Relaxed structures: HfO2

A uniaxial stress strained HfO2 along [100]. Positive strain is tensile. The atoms and the rest of the lattice relaxed, so that the only stress is the imposed one.

HfO2 (P42/nmc), -1.5% uniaxial strain along [100], relaxed in PBE:
{"group": "Pmmn", "origin": 2, "cell": {"a": 3.55, "b": 3.639, "c": 5.273}, "sites": [["Hf", "2a", 0.25, 0.25, 0.2478], ["O", "2b", 0.25, 0.75, 0.0575], ["O", "2b", 0.25, 0.75, 0.5558]]}

HfO2 (P42/nmc), +1.5% uniaxial strain along [100], relaxed in PBE:
{"group": "Pmmn", "origin": 2, "cell": {"a": 3.571, "b": 3.659, "c": 5.26}, "sites": [["Hf", "2a", 0.25, 0.25, 0.2478], ["O", "2b", 0.25, 0.75, 0.058], ["O", "2b", 0.25, 0.75, 0.5565]]}

HfO2 (P42/nmc), +3% uniaxial strain along [100], relaxed in PBE:
{"group": "Pmmn", "origin": 2, "cell": {"a": 3.54, "b": 3.713, "c": 5.259}, "sites": [["Hf", "2a", 0.25, 0.25, 0.2455], ["O", "2b", 0.25, 0.75, 0.0595], ["O", "2b", 0.25, 0.75, 0.5568]]}

HfO2 (P42/nmc), +3% uniaxial strain along [100], other dimensions held, relaxed in PBE:
{"group": "Pmmn", "origin": 2, "cell": {"a": 3.604, "b": 3.713, "c": 5.264}, "sites": [["Hf", "2a", 0.25, 0.25, 0.247], ["O", "2b", 0.25, 0.75, 0.0613], ["O", "2b", 0.25, 0.75, 0.5602]]}
